Relaxed structures: C3H7NO2S

In C3H7NO2S, every S atom was replaced by Se or Te. Each began in the structure of C3H7NO2S, and the atoms and the lattice relaxed within its symmetry.

C3H7NO2S (P212121), relaxed in r2SCAN+D3(BJ):
{"group": "P2_12_12_1", "cell": {"a": 5.394, "b": 8.08, "c": 11.89}, "sites": [["C", "4a", 0.1109, 0.3857, 0.3194], ["C", "4a", 0.1712, 0.9044, 0.1772], ["C", "4a", 0.2478, 0.0625, 0.1168], ["H", "4a", 0.0171, 0.2348, 0.6299], ["H", "4a", 0.0517, 0.9369, 0.6054], ["H", "4a", 0.0976, 0.6697, 0.4868], ["H", "4a", 0.2012, 0.169, 0.1685], ["H", "4a", 0.2324, 0.6507, 0.1643], ["H", "4a", 0.241, 0.9115, 0.2632], ["H", "4a", 0.2475, 0.7492, 0.0399], ["N", "4a", 0.2116, 0.2418, 0.6241], ["O", "4a", 0.2042, 0.2731, 0.3797], ["O", "4a", 0.2285, 0.4834, 0.2582], ["S", "4a", 0.1084, 0.0889, 0.9782]]}

C3H7NO2S (P212121), relaxed in rVV10:
{"group": "P2_12_12_1", "cell": {"a": 5.456, "b": 8.146, "c": 11.844}, "sites": [["C", "4a", 0.1122, 0.3841, 0.3191], ["C", "4a", 0.1686, 0.9035, 0.1781], ["C", "4a", 0.2467, 0.0621, 0.1187], ["H", "4a", 0.0193, 0.2355, 0.6312], ["H", "4a", 0.0533, 0.9366, 0.6089], ["H", "4a", 0.0914, 0.6742, 0.4884], ["H", "4a", 0.1975, 0.1675, 0.1711], ["H", "4a", 0.231, 0.6492, 0.1649], ["H", "4a", 0.2362, 0.9094, 0.2654], ["H", "4a", 0.2492, 0.7482, 0.0388], ["N", "4a", 0.213, 0.2427, 0.6245], ["O", "4a", 0.2054, 0.2713, 0.3805], ["O", "4a", 0.2313, 0.4809, 0.2567], ["S", "4a", 0.113, 0.0911, 0.9771]]}

C3H7NO2S (P212121), relaxed in r2SCAN+D3(BJ)-ATM:
{"group": "P2_12_12_1", "cell": {"a": 5.399, "b": 8.099, "c": 11.919}, "sites": [["C", "4a", 0.111, 0.3864, 0.3197], ["C", "4a", 0.171, 0.9046, 0.177], ["C", "4a", 0.248, 0.0622, 0.1167], ["H", "4a", 0.0176, 0.2343, 0.6298], ["H", "4a", 0.0517, 0.9373, 0.6055], ["H", "4a", 0.0968, 0.6687, 0.487], ["H", "4a", 0.2013, 0.1685, 0.1682], ["H", "4a", 0.2323, 0.6514, 0.1645], ["H", "4a", 0.2407, 0.9117, 0.2628], ["H", "4a", 0.2469, 0.7492, 0.0402], ["N", "4a", 0.212, 0.2415, 0.6241], ["O", "4a", 0.2047, 0.2743, 0.3798], ["O", "4a", 0.2278, 0.4843, 0.2586], ["S", "4a", 0.1095, 0.0886, 0.9783]]}

C3H7NO2Se (P212121), relaxed in rVV10:
{"group": "P2_12_12_1", "cell": {"a": 5.473, "b": 8.327, "c": 11.954}, "sites": [["C", "4a", 0.1286, 0.3801, 0.3183], ["C", "4a", 0.1516, 0.8969, 0.1789], ["C", "4a", 0.232, 0.0518, 0.1213], ["H", "4a", 0.037, 0.2373, 0.6311], ["H", "4a", 0.0689, 0.9454, 0.6119], ["H", "4a", 0.1185, 0.6864, 0.4903], ["H", "4a", 0.1777, 0.1554, 0.1715], ["H", "4a", 0.2179, 0.9009, 0.2657], ["H", "4a", 0.2198, 0.6474, 0.1672], ["H", "4a", 0.2284, 0.7428, 0.0416], ["N", "4a", 0.2303, 0.2464, 0.626], ["O", "4a", 0.2241, 0.2709, 0.3793], ["O", "4a", 0.2438, 0.476, 0.2559], ["Se", "4a", 0.0881, 0.0822, 0.9686]]}

C3H7NO2Se (P212121), relaxed in r2SCAN+D3(BJ)-ATM:
{"group": "P2_12_12_1", "cell": {"a": 5.408, "b": 8.264, "c": 12.078}, "sites": [["C", "4a", 0.1248, 0.3845, 0.3189], ["C", "4a", 0.1572, 0.9003, 0.1776], ["C", "4a", 0.2367, 0.0544, 0.1192], ["H", "4a", 0.0322, 0.2346, 0.6296], ["H", "4a", 0.0632, 0.9433, 0.6094], ["H", "4a", 0.1186, 0.6808, 0.4904], ["H", "4a", 0.1833, 0.159, 0.1679], ["H", "4a", 0.223, 0.6515, 0.1667], ["H", "4a", 0.2261, 0.9059, 0.2625], ["H", "4a", 0.228, 0.7454, 0.0435], ["N", "4a", 0.2267, 0.2434, 0.6257], ["O", "4a", 0.2209, 0.2764, 0.3789], ["O", "4a", 0.2381, 0.4808, 0.2575], ["Se", "4a", 0.0919, 0.0809, 0.9705]]}

C3H7NO2Te (P212121), relaxed in rVV10:
{"group": "P2_12_12_1", "cell": {"a": 5.481, "b": 8.608, "c": 12.457}, "sites": [["C", "4a", 0.1296, 0.902, 0.1799], ["C", "4a", 0.1506, 0.389, 0.3172], ["C", "4a", 0.2127, 0.0492, 0.1223], ["H", "4a", 0.0601, 0.227, 0.6317], ["H", "4a", 0.0877, 0.9441, 0.6192], ["H", "4a", 0.1448, 0.1516, 0.1651], ["H", "4a", 0.154, 0.691, 0.5003], ["H", "4a", 0.1926, 0.7438, 0.0527], ["H", "4a", 0.1951, 0.9067, 0.2633], ["H", "4a", 0.2069, 0.6596, 0.175], ["N", "4a", 0.2463, 0.7608, 0.1315], ["O", "4a", 0.2399, 0.5151, 0.7572], ["O", "4a", 0.2499, 0.2855, 0.376], ["Te", "4a", 0.0734, 0.0697, 0.957]]}

C3H7NO2Te (P212121), relaxed in r2SCAN+D3(BJ)-ATM:
{"group": "P2_12_12_1", "cell": {"a": 5.332, "b": 8.583, "c": 13.137}, "sites": [["C", "4a", 0.1401, 0.407, 0.3038], ["C", "4a", 0.1439, 0.9283, 0.1872], ["C", "4a", 0.2113, 0.066, 0.1201], ["H", "4a", 0.0379, 0.2084, 0.6501], ["H", "4a", 0.0859, 0.9214, 0.6147], ["H", "4a", 0.1353, 0.1724, 0.1526], ["H", "4a", 0.1854, 0.6575, 0.5025], ["H", "4a", 0.2037, 0.7612, 0.0766], ["H", "4a", 0.2167, 0.6864, 0.1926], ["H", "4a", 0.2216, 0.9504, 0.2627], ["N", "4a", 0.2371, 0.2162, 0.649], ["O", "4a", 0.2323, 0.2888, 0.3461], ["O", "4a", 0.2415, 0.4898, 0.7566], ["Te", "4a", 0.0674, 0.0528, 0.9656]]}

C3H7NO2Se (P212121), held on the lattice of C3H7NO2S, relaxed in r2SCAN+D3(BJ):
{"group": "P2_12_12_1", "cell": {"a": 5.393, "b": 8.085, "c": 11.888}, "sites": [["C", "4a", 0.1232, 0.381, 0.3186], ["C", "4a", 0.1585, 0.9005, 0.1788], ["C", "4a", 0.2351, 0.0584, 0.1197], ["H", "4a", 0.0283, 0.2363, 0.6305], ["H", "4a", 0.0646, 0.9383, 0.6089], ["H", "4a", 0.1256, 0.6853, 0.4889], ["H", "4a", 0.1814, 0.1651, 0.1693], ["H", "4a", 0.2261, 0.6471, 0.1665], ["H", "4a", 0.2263, 0.9062, 0.2652], ["H", "4a", 0.2342, 0.7453, 0.0418], ["N", "4a", 0.2228, 0.2447, 0.6257], ["O", "4a", 0.2155, 0.2686, 0.3792], ["O", "4a", 0.2418, 0.4781, 0.2573], ["Se", "4a", 0.0856, 0.084, 0.9697]]}

C3H7NO2Se (P212121), held on the lattice of C3H7NO2S, relaxed in rVV10:
{"group": "P2_12_12_1", "cell": {"a": 5.455, "b": 8.147, "c": 11.84}, "sites": [["C", "4a", 0.1301, 0.3785, 0.3184], ["C", "4a", 0.15, 0.8986, 0.1797], ["C", "4a", 0.2273, 0.0571, 0.1213], ["H", "4a", 0.0356, 0.2368, 0.6314], ["H", "4a", 0.073, 0.9381, 0.6121], ["H", "4a", 0.1278, 0.6883, 0.4907], ["H", "4a", 0.1701, 0.163, 0.1712], ["H", "4a", 0.2156, 0.9032, 0.2675], ["H", "4a", 0.222, 0.6447, 0.1676], ["H", "4a", 0.2298, 0.743, 0.0409], ["N", "4a", 0.2293, 0.2463, 0.6262], ["O", "4a", 0.2224, 0.2663, 0.3804], ["O", "4a", 0.25, 0.5255, 0.7557], ["Se", "4a", 0.0825, 0.0844, 0.9672]]}

C3H7NO2Se (P212121), held on the lattice of C3H7NO2S, relaxed in r2SCAN+D3(BJ)-ATM:
{"group": "P2_12_12_1", "cell": {"a": 5.4, "b": 8.101, "c": 11.92}, "sites": [["C", "4a", 0.1231, 0.3814, 0.3187], ["C", "4a", 0.1585, 0.9003, 0.1786], ["C", "4a", 0.2356, 0.0578, 0.1196], ["H", "4a", 0.0289, 0.2362, 0.6303], ["H", "4a", 0.0642, 0.9391, 0.6091], ["H", "4a", 0.1237, 0.6849, 0.4892], ["H", "4a", 0.1821, 0.1644, 0.1691], ["H", "4a", 0.2259, 0.6473, 0.1664], ["H", "4a", 0.2263, 0.906, 0.2647], ["H", "4a", 0.2337, 0.745, 0.042], ["N", "4a", 0.2232, 0.2448, 0.6256], ["O", "4a", 0.2161, 0.27, 0.3795], ["O", "4a", 0.2406, 0.4781, 0.257], ["Se", "4a", 0.0874, 0.0838, 0.9698]]}
